Relaxed structures: K3Sb

Hydrostatic pressure was applied to K3Sb. The atoms and the lattice relaxed at each pressure.

K3Sb (Fm-3m), at 0.5 GPa, relaxed in PBEsol (GPAW):
{"group": "Fm-3m", "cell": {"a": 8.282}, "sites": [["K", "4b", 0, 0, 0.5], ["K", "8c", 0.25, 0.25, 0.25], ["Sb", "4a", 0, 0, 0]]}

K3Sb (Fm-3m), at 1 GPa, relaxed in PBEsol (GPAW):
{"group": "Fm-3m", "cell": {"a": 8.205}, "sites": [["K", "4b", 0, 0, 0.5], ["K", "8c", 0.25, 0.25, 0.25], ["Sb", "4a", 0, 0, 0]]}

K3Sb (Fm-3m), at 1.5 GPa, relaxed in PBEsol (GPAW):
{"group": "Fm-3m", "cell": {"a": 8.137}, "sites": [["K", "4b", 0, 0, 0.5], ["K", "8c", 0.25, 0.25, 0.25], ["Sb", "4a", 0, 0, 0]]}
